Relaxed structures: Zr2Sn2S5Se3

One point defect at a time was put into Zr2Sn2S5Se3: S vacancy (site 3 of 3); Se-on-Sn antisite (next to 5 S and 1 Se); Se-on-Sn antisite (next to 4 S and 2 Se). The perfect cell has 24 atoms. Its lattice was held, and the atoms relaxed.

Zr2Sn2S5Se3 (Cm), relaxed in LDA (SIESTA):
{"group": "Cm", "cell": {"a": 12.791, "b": 7.345, "c": 7.27, "beta": 124.56}, "sites": [["S", "2a", 0.109, 0.5, 0.8675], ["S", "4b", 0.3684, 0.244, 0.8542], ["S", "4b", 0.3845, 0.2447, 0.3662], ["Se", "2a", 0.095, 0, 0.3508], ["Se", "2a", 0.1239, 0, 0.9039], ["Se", "2a", 0.1574, 0.5, 0.4076], ["Sn", "2a", 0.3464, 0, 0.5734], ["Sn", "2a", 0.4067, 0, 0.1367], ["Zr", "4b", 0.1279, 0.252, 0.6597]]}

A neutral S vacancy (site 3 of 3) in Zr2Sn2S5Se3 (Cm), 24-atom cell, relaxed in r2SCAN (VASP):
23
Lattice="0 -7.5731 0 -6.4966 3.7866 -0.0774 2.0195 3.7866 -12.1868" pbc="T T T"
Se -0.194 3.825 -11.554
S -3.366 5.633 -11.439
S -0.085 0.177 -11.347
Zr -1.227 -1.695 -10.096
Sn -4.453 3.917 -9.816
Zr -0.797 2.024 -9.726
S 0.81 -1.816 -8.531
Se -2.357 0.197 -8.524
Se -2.153 3.907 -8.412
S 1.083 1.933 -8.264
Sn -0.216 -0.113 -6.808
Se -4.376 3.643 -5.521
S -1.176 -1.93 -5.299
S -4.331 -0.107 -5.298
S -1.088 1.736 -5.256
Zr -5.376 -2.015 -3.957
Zr -5.51 1.711 -4.001
Sn -2.17 -0.075 -3.753
S -3.39 1.825 -2.462
S -3.394 -1.89 -2.361
Se -0.187 -3.923 -2.338
Se 0.045 -0.124 -2.239
Sn -4.42 0.118 -0.989

A neutral S vacancy (site 3 of 3) in Zr2Sn2S5Se3 (Cm), 24-atom cell, relaxed in PBEsol (VASP):
23
Lattice="0 -7.4222 0 -6.4459 3.7111 -0.1061 1.948 3.7111 -12.0246" pbc="T T T"
Se -0.279 3.748 -11.497
S -3.431 5.562 -11.267
S -0.033 0.174 -11.222
Zr -1.243 -1.64 -10.032
Zr -0.797 2.001 -9.63
Sn -4.416 3.809 -9.617
Se -2.448 0.24 -8.5
S 0.704 -1.845 -8.398
Se -2.087 3.885 -8.254
S 1.03 1.934 -8.108
Sn -0.346 -0.099 -6.735
Se -4.367 3.554 -5.576
S -4.221 -0.116 -5.268
S -1.205 -1.943 -5.202
S -1.12 1.739 -5.135
Zr -5.316 -1.983 -4.002
Zr -5.441 1.667 -4.029
Sn -2.117 -0.107 -3.592
Se -0.274 -3.859 -2.397
S -3.4 1.822 -2.431
S -3.438 -1.908 -2.297
Se 0.134 -0.138 -2.161
Sn -4.516 0.125 -1.001

A neutral S vacancy (site 3 of 3) in Zr2Sn2S5Se3 (Cm), 24-atom cell, relaxed in LDA (SIESTA):
23
Lattice="0 -7.3445 0 -6.395 3.6723 -0.0741 1.9913 3.6723 -11.9524" pbc="T T T"
Se -0.159 3.78 -11.387
S -0.051 0.234 -11.187
S -3.394 5.537 -11.215
Zr -1.247 -1.546 -9.983
Zr -0.739 2.038 -9.553
Sn -4.342 3.754 -9.557
S 0.706 -1.851 -8.366
Se -2.435 0.294 -8.437
Se -2.026 3.893 -8.163
S 1.078 1.934 -8.04
Sn -0.32 -0.1 -6.695
Se -4.27 3.48 -5.514
S -1.178 -1.962 -5.167
S -4.165 -0.146 -5.238
S -1.077 1.742 -5.09
Zr -5.369 1.605 -3.98
Zr -5.219 -2.002 -3.946
Sn -2.061 -0.117 -3.534
Se -0.28 -3.859 -2.393
S -3.357 1.796 -2.374
S -3.356 -1.957 -2.249
Se 0.192 -0.165 -2.116
Sn -4.466 0.063 -0.94

A neutral Se-on-Sn antisite (next to 5 S and 1 Se) in Zr2Sn2S5Se3 (Cm), 24-atom cell, relaxed in r2SCAN (VASP):
24
Lattice="0 -7.5731 0 -6.4966 3.7866 -0.0774 2.0195 3.7866 -12.1868" pbc="T T T"
Se -0.071 3.787 -11.517
S -0.127 0 -11.398
S -3.366 2.003 -11.395
S -3.366 5.57 -11.395
Zr -1.175 -1.825 -10.096
Zr -1.175 1.825 -10.096
Se -4.367 3.787 -9.797
Se -2.361 0 -8.453
S 0.904 -1.77 -8.448
S 0.904 1.77 -8.448
Se -2.315 3.787 -8.42
Sn -0.17 0 -6.907
Se -4.335 3.787 -5.474
S -1.105 -1.776 -5.288
S -4.316 0 -5.282
S -1.105 1.776 -5.288
Zr -5.408 -1.861 -3.971
Zr -5.408 1.861 -3.971
Sn -2.121 0 -3.693
Se -0.151 -3.787 -2.334
S -3.361 -1.784 -2.335
S -3.361 1.784 -2.335
Se 0.109 0 -2.203
Sn -4.459 0 -0.811

A neutral Se-on-Sn antisite (next to 5 S and 1 Se) in Zr2Sn2S5Se3 (Cm), 24-atom cell, relaxed in PBEsol (VASP):
24
Lattice="0 -7.4222 0 -6.4459 3.7111 -0.1061 1.948 3.7111 -12.0246" pbc="T T T"
Se -0.115 3.711 -11.464
S -0.015 0 -11.218
S -3.419 1.923 -11.213
S -3.419 5.499 -11.213
Zr -1.181 -1.829 -9.994
Zr -1.181 1.829 -9.994
Se -4.404 3.711 -9.67
Se -2.476 0 -8.421
S 0.825 -1.77 -8.328
S 0.825 1.77 -8.328
Se -2.262 3.711 -8.292
Sn -0.33 0 -6.843
Se -4.311 3.711 -5.523
S -4.204 0 -5.252
S -1.127 -1.782 -5.177
S -1.127 1.782 -5.177
Zr -5.335 -1.832 -4.01
Zr -5.335 1.832 -4.01
Sn -2.054 0 -3.537
Se -0.246 -3.711 -2.392
S -3.384 -1.785 -2.285
S -3.384 1.785 -2.285
Se 0.211 0 -2.118
Sn -4.578 0 -0.847

A neutral Se-on-Sn antisite (next to 5 S and 1 Se) in Zr2Sn2S5Se3 (Cm), 24-atom cell, relaxed in LDA (SIESTA):
24
Lattice="0 -7.3445 0 -6.395 3.6723 -0.0741 1.9913 3.6723 -11.9524" pbc="T T T"
Se -0.024 3.672 -11.403
S 0.044 0 -11.182
S -3.34 1.854 -11.121
S -3.34 5.49 -11.121
Zr -1.095 -1.808 -9.95
Zr -1.095 1.808 -9.95
Se -4.283 3.672 -9.515
Se -2.464 0 -8.405
S 0.84 -1.798 -8.225
S 0.84 1.798 -8.225
Se -2.095 3.672 -8.176
Sn -0.358 0 -6.794
Se -4.209 3.672 -5.468
S -4.153 0 -5.241
S -1.116 -1.801 -5.127
S -1.116 1.801 -5.127
Zr -5.262 -1.813 -3.99
Zr -5.262 1.813 -3.99
Sn -2.026 0 -3.469
Se -0.277 -3.672 -2.412
S -3.367 -1.803 -2.238
S -3.367 1.803 -2.238
Se 0.254 0 -2.086
Sn -4.585 0 -0.82

A neutral Se-on-Sn antisite (next to 4 S and 2 Se) in Zr2Sn2S5Se3 (Cm), 24-atom cell, relaxed in r2SCAN (VASP):
24
Lattice="0 -7.5731 0 -6.4966 3.7866 -0.0774 2.0195 3.7866 -12.1868" pbc="T T T"
Se -0.102 3.787 -11.585
S -0.108 0 -11.375
S -3.376 2.011 -11.382
S -3.376 5.562 -11.382
Zr -1.109 -1.874 -10.041
Zr -1.109 1.874 -10.041
Sn -4.371 3.787 -9.8
S 0.853 -1.789 -8.399
Se -2.324 0 -8.392
S 0.853 1.789 -8.399
Se -2.138 3.787 -8.356
Se -0.273 0 -6.878
Se -4.386 3.787 -5.53
S -1.101 -1.744 -5.327
S -4.301 0 -5.292
S -1.101 1.744 -5.327
Zr -5.4 -1.872 -4.007
Zr -5.4 1.872 -4.007
Sn -2.13 0 -3.685
Se -0.174 -3.787 -2.379
S -3.374 -1.793 -2.354
S -3.374 1.793 -2.354
Se 0.112 0 -2.226
Sn -4.499 0 -0.84

A neutral Se-on-Sn antisite (next to 4 S and 2 Se) in Zr2Sn2S5Se3 (Cm), 24-atom cell, relaxed in PBEsol (VASP):
24
Lattice="0 -7.4222 0 -6.4459 3.7111 -0.1061 1.948 3.7111 -12.0246" pbc="T T T"
Se -0.136 3.711 -11.505
S -0.082 0 -11.258
S -3.42 1.93 -11.225
S -3.42 5.492 -11.225
Zr -1.144 -1.831 -9.973
Zr -1.144 1.831 -9.973
Sn -4.342 3.711 -9.604
S 0.754 -1.786 -8.256
Se -2.394 0 -8.337
S 0.754 1.786 -8.256
Se -2.086 3.711 -8.208
Se -0.336 0 -6.806
Se -4.417 3.711 -5.594
S -1.117 -1.757 -5.24
S -4.212 0 -5.242
S -1.117 1.757 -5.24
Zr -5.368 -1.826 -4.015
Zr -5.368 1.826 -4.015
Sn -2.067 0 -3.574
Se -0.261 -3.711 -2.394
S -3.382 -1.799 -2.324
S -3.382 1.799 -2.324
Se 0.203 0 -2.134
Sn -4.543 0 -0.868

A neutral Se-on-Sn antisite (next to 4 S and 2 Se) in Zr2Sn2S5Se3 (Cm), 24-atom cell, relaxed in LDA (SIESTA):
24
Lattice="0 -7.3445 0 -6.395 3.6723 -0.0741 1.9913 3.6723 -11.9524" pbc="T T T"
Se -0.055 3.672 -11.453
S -0.05 0 -11.248
S -3.356 1.881 -11.115
S -3.356 5.463 -11.115
Zr -1.05 -1.809 -9.932
Zr -1.05 1.809 -9.932
Sn -4.243 3.672 -9.466
Se -2.405 0 -8.332
S 0.797 -1.824 -8.209
S 0.797 1.824 -8.209
Se -1.974 3.672 -8.119
Se -0.394 0 -6.744
Se -4.289 3.672 -5.528
S -1.113 -1.781 -5.161
S -4.139 0 -5.223
S -1.113 1.781 -5.161
Zr -5.267 -1.81 -3.99
Zr -5.267 1.81 -3.99
Sn -2.019 0 -3.466
Se -0.292 -3.672 -2.436
S -3.359 -1.816 -2.256
S -3.359 1.816 -2.256
Se 0.27 0 -2.094
Sn -4.566 0 -0.836
